Crystal record: BaAu2SiS3Se (P1)

BaAu2SiS3Se was built from BaAg2SiS3Se (P1) by replacing Ag by Au.

VASP relaxed the cell in r2SCAN, with PBE PAW potentials (Si, S, Se, Ba_sv_GW, Au), a 520 eV cutoff, Gaussian smearing of 0.02 eV. That geometry also served for the hybrid HSE06 (VASP).

Computing times, on virtual CPUs of a shared AMD EPYC server
Method | k-points | One run
r2SCAN (VASP) | 5×5×5 | not given
SCAN (GPAW) | 5×5×5 | 11 min on 8 CPUs
r2SCAN0 (VASP) | 3×3×3 | not given
HSE06 (VASP) | 3×3×3 | not given
One run is the wall time to compute the 8-atom cell from scratch, at fixed geometry with those k-points, plus any analysis of its bands, orbitals and charges, which differs between methods.

The formation energy's elemental references include the S8 molecule. Optical values are for the mean permittivity over polarisations, from direct transitions, broadened by 0.1 eV or more, and lack excitons, local fields and phonons. They have a k-mesh of their own (8×8×8), which can leave them a few per cent off. For HSE06 they come from the transitions of r2SCAN, all moved by the difference between the direct gaps, which can jump by a few tenths of an eV where that gap changes its k-point or its bands. The onset of absorption is not the band gap. In tests on known crystals, it was typically 23% too low in PBEsol and 8% too low in r2SCAN, but 9% too high with the hybrid HSE06.

data_BaAu2SiS3Se
_symmetry_space_group_name_H-M 'P1'
_symmetry_Int_Tables_number 1
_cell_length_a 6.35
_cell_length_b 6.436
_cell_length_c 6.506
_cell_angle_alpha 75.51
_cell_angle_beta 61.12
_cell_angle_gamma 61.34
loop_
_atom_site_label
_atom_site_fract_x
_atom_site_fract_y
_atom_site_fract_z
Si1 0.3147 0.2007 0.199
S1 0.3516 0.5167 0.193
S2 0.9701 0.1951 0.5078
S3 0.6504 0.879 0.2014
Se1 0.2786 0.2106 0.8607
Au1 0.9832 0.0124 0.0148
Au2 0.6435 0.3752 0.3686
Ba1 0.8172 0.7009 0.6864

Property | Method and value
Band gap (eV) | r2SCAN gives 1.32, HSE06 gives 1.82
Formation energy (eV/atom) | r2SCAN gives −0.973
Volume per atom (Å³) | r2SCAN gives 25.53
Onset of strong absorption (10 per μm), in eV | r2SCAN gives 2.94, HSE06 gives 3.38

In r2SCAN the gap is indirect; the valence edge is mainly Au d, Au s and S p. In VASP, PBEsol gives a band gap of 0.75 eV (while in GPAW it gives 0.66 eV). r2SCAN0 typically makes a semiconductor's gap 0.7 eV too wide. The hybrid r2SCAN0 in the program VASP disagrees on the band gap, giving 2.69 eV. PBEsol in the program GPAW disagrees on the band gap, giving 0.66 eV.

At 0 K, the machine-learned potential MACE-MPA-0 finds no imaginary vibration in a supercell of 64 atoms.